Relaxed structures: Hg2Pt2Ga

The crystal structure of Hg2Pt2Ga was changed from Immm to P4/mbm or C2/c. The composition was held, and the atoms and the lattice relaxed within each structure's symmetry.

Hg2Pt2Ga (P4/mbm), unstable to distortion according to a learned potential, relaxed in PBEsol (VASP):
{"group": "P4/mbm", "cell": {"a": 6.583, "c": 4.18}, "sites": [["Ga", "2b", 0, 0, 0.5], ["Hg", "4g", 0.1583, 0.6583, 0], ["Pt", "4h", 0.15, 0.35, 0.5]]}

Hg2Pt2Ga (C2/c), relaxed in PBEsol (VASP):
{"group": "C2/c", "cell": {"a": 9.605, "b": 5.211, "c": 7.493, "beta": 101.2}, "sites": [["Ga", "4e", 0, 0.3458, 0.75], ["Hg", "8f", 0.1541, 0.1266, 0.1567], ["Pt", "8f", 0.1268, 0.3652, 0.497]]}
